Relaxed structures: TiPtGe2

Films of TiPtGe2 with (100) faces were cut to different thicknesses. Each has the bulk's composition, and bare surfaces. Indices refer to the conventional cell of the ordered crystal (Pmn21). The in-plane lattice was held at the bulk's, and all atoms relaxed.

The (100) surface of TiPtGe2 (Pmn21), 3.7 Å film, relaxed in PBEsol (Quantum ESPRESSO):
8
Lattice="5.6071 0 0 0 6.2615 0 0 0 14.8492" pbc="T T F"
Ge 0.299 3.485 6.428
Ge 3.566 5.859 6.41
Ti 1.472 1.172 6.578
Pt 4.083 2.006 7.106
Pt 1.524 5.137 7.743
Ti 4.135 4.303 8.271
Ge 5.309 0.355 8.421
Ge 2.042 2.729 8.439

The (100) surface of TiPtGe2 (Pmn21), 5.5 Å film, relaxed in PBEsol (Quantum ESPRESSO):
12
Lattice="5.6071 0 0 0 6.2615 0 0 0 16.6984" pbc="T T F"
Ge 0.592 3.622 6.237
Ge 3.305 5.692 6.583
Ti 1.29 1.129 6.697
Pt 4.056 2.046 6.714
Ge 4.987 0.48 8.349
Ge 2.151 2.802 8.349
Ti 4.544 4.102 8.349
Pt 1.462 5.208 8.349
Ti 1.29 1.129 10.001
Pt 4.056 2.046 9.985
Ge 3.305 5.692 10.115
Ge 0.592 3.622 10.462

The (100) surface of TiPtGe2 (Pmn21), 7.4 Å film, relaxed in PBEsol (Quantum ESPRESSO):
16
Lattice="5.6071 0 0 0 6.2615 0 0 0 18.5476" pbc="T T F"
Ge 0.639 3.577 6.365
Ge 3.441 5.791 6.513
Ti 1.401 1.134 6.628
Pt 4.197 2.037 6.75
Pt 1.513 5.169 8.221
Ti 4.408 4.198 8.254
Ge 5.091 0.498 8.395
Ge 2.323 2.642 8.441
Ge 3.285 5.773 10.106
Ge 0.516 3.628 10.153
Ti 1.199 1.067 10.294
Pt 4.094 2.038 10.327
Pt 1.411 5.168 11.798
Ti 4.206 4.265 11.919
Ge 2.166 2.66 12.035
Ge 4.968 0.446 12.182
